Computed properties of BaAgAuS2 (Cmme)

The starting structure is a calculated one from the Alexandria database (agm005006619).

How was it computed?
Our DFT code relaxed the cell in HSE06, with our DFT code's soft PAW datasets, plane waves to 420 eV, Gaussian smearing of 0.02 eV. A copy was also relaxed with r2SCAN (our DFT code), r2SCAN+SOC (our DFT code) and the machine-learned potential PET-OMAD-S.

Computing times, on virtual CPUs of a shared Intel Xeon server
Method | k-points | One run
HSE06 (our DFT code) | 5×5×5 | 70 s on 4 CPUs
HSE06 (VASP) | 3×3×3 | not given
r2SCAN (our DFT code) | 5×5×5 | 2.1 min on 1 CPU
r2SCAN+SOC (our DFT code) | 5×5×5 | 1.8 min on 2 CPUs
B1WC (VASP) | 3×3×3 | not given
PET-OMAD-S | n/a | under 1 s on 1 CPU
One run is the wall time to compute the 10-atom cell from scratch, at fixed geometry with those k-points, plus any analysis of its bands, orbitals and charges, which differs between methods. Semilocal runs correct the energies, forces and stresses of HSE06 (VASP) for a coarse k-mesh, and a single run's time leaves them out.

The formation energy's elemental references include the S8 molecule.

What does the calculation predict?
Property | HSE06 | r2SCAN | r2SCAN+SOC | PET-OMAD-S
Band gap (eV) | 1.59 | 1.11 | 1.01 | n/a
Formation energy (eV/atom) | −1.000 | −1.069 | −1.063 | −0.892
Volume per atom (Å³) | 23.49 | 23.37 | 23.31 | 22.21
Bulk modulus (GPa) | n/a | n/a | n/a | 58
Harmonic-mean electron mass (m_e) | n/a | 0.500 | 0.499 | n/a
Harmonic-mean hole mass (m_e) | n/a | 0.38 | 0.38 | n/a
Shear modulus (GPa) | n/a | n/a | n/a | 20

In HSE06 the gap is direct. PBEsol in our DFT code disagrees on the band gap, giving 0.52 eV.

What is known of its stability?
At 0 K, PBEsol in our DFT code finds no imaginary vibration at the zone centre.

Where are the atoms?
The crystal is orthorhombic (Cmme). Its primitive cell in extended XYZ format, in Å:
10
Lattice="3.0378 -6.9919 0 3.0378 6.9919 0 0 0 5.5306" pbc="T T T"
S 3.038 -5.14 4.192
S 3.038 5.14 1.338
S 3.038 -1.852 4.192
S 3.038 1.852 1.338
Ag 1.519 0 0
Ag 4.557 0 0
Ba 3.038 -3.496 1.405
Ba 3.038 3.496 4.125
Au 0 0 2.765
Au 3.038 0 2.765